Relaxed structures: PtAu3

One point defect at a time was put into PtAu3: Au vacancy; Au-on-Pt antisite; Au interstitial. The perfect cell has 32 atoms. Its lattice was held, and the atoms relaxed.

A neutral Au vacancy in PtAu3 (Pm-3m), 32-atom cell, relaxed in r2SCAN (VASP):
{"group": "P4/mmm", "cell": {"a": 8.155, "c": 8.155}, "sites": [["Au", "1b", 0, 0, 0.5], ["Au", "1c", 0.5, 0.5, 0], ["Au", "1d", 0.5, 0.5, 0.5], ["Au", "2e", 0, 0.5, 0.5], ["Au", "2f", 0, 0.5, 0], ["Au", "8s", 0, 0.2436, 0.2397], ["Au", "8t", 0.248, 0.5, 0.2528], ["Pt", "4j", 0.2521, 0.2521, 0], ["Pt", "4k", 0.2462, 0.2462, 0.5]]}

A neutral Au vacancy in PtAu3 (Pm-3m), 32-atom cell, relaxed in PBEsol (VASP):
{"group": "P4/mmm", "cell": {"a": 8.074, "c": 8.074}, "sites": [["Au", "1b", 0, 0, 0.5], ["Au", "1c", 0.5, 0.5, 0], ["Au", "1d", 0.5, 0.5, 0.5], ["Au", "2e", 0, 0.5, 0.5], ["Au", "2f", 0, 0.5, 0], ["Au", "8s", 0, 0.2442, 0.2412], ["Au", "8t", 0.2481, 0.5, 0.2519], ["Pt", "4j", 0.2509, 0.2509, 0], ["Pt", "4k", 0.2469, 0.2469, 0.5]]}

A neutral Au-on-Pt antisite in PtAu3 (Pm-3m), 32-atom cell, relaxed in r2SCAN (VASP):
{"group": "Pm-3m", "cell": {"a": 8.155}, "sites": [["Au", "1b", 0.5, 0.5, 0.5], ["Au", "12i", 0, 0.2497, 0.2497], ["Au", "12j", 0.2486, 0.2486, 0.5], ["Pt", "1a", 0, 0, 0], ["Pt", "3c", 0, 0.5, 0.5], ["Pt", "3d", 0, 0, 0.5]]}

A neutral Au-on-Pt antisite in PtAu3 (Pm-3m), 32-atom cell, relaxed in PBEsol (VASP):
{"group": "Pm-3m", "cell": {"a": 8.074}, "sites": [["Au", "1b", 0.5, 0.5, 0.5], ["Au", "12i", 0, 0.2498, 0.2498], ["Au", "12j", 0.2488, 0.2488, 0.5], ["Pt", "1a", 0, 0, 0], ["Pt", "3c", 0, 0.5, 0.5], ["Pt", "3d", 0, 0, 0.5]]}

A neutral Au interstitial in PtAu3 (Pm-3m), 32-atom cell, relaxed in r2SCAN (VASP):
{"group": "P4/mmm", "cell": {"a": 8.155, "c": 8.155}, "sites": [["Au", "1a", 0, 0, 0], ["Au", "4l", 0, 0.311, 0], ["Au", "4m", 0, 0.2673, 0.5], ["Au", "4n", 0.2683, 0.5, 0], ["Au", "4o", 0.2573, 0.5, 0.5], ["Au", "8r", 0.2452, 0.2452, 0.2465], ["Pt", "2g", 0, 0, 0.3115], ["Pt", "2h", 0.5, 0.5, 0.2578], ["Pt", "4i", 0, 0.5, 0.2678]]}

A neutral Au interstitial in PtAu3 (Pm-3m), 32-atom cell, relaxed in PBEsol (VASP):
{"group": "P4/mmm", "cell": {"a": 8.074, "c": 8.074}, "sites": [["Au", "1a", 0, 0, 0], ["Au", "4l", 0, 0.3103, 0], ["Au", "4m", 0, 0.2669, 0.5], ["Au", "4n", 0.2678, 0.5, 0], ["Au", "4o", 0.257, 0.5, 0.5], ["Au", "8r", 0.2455, 0.2455, 0.2466], ["Pt", "2g", 0, 0, 0.3109], ["Pt", "2h", 0.5, 0.5, 0.2575], ["Pt", "4i", 0, 0.5, 0.2675]]}
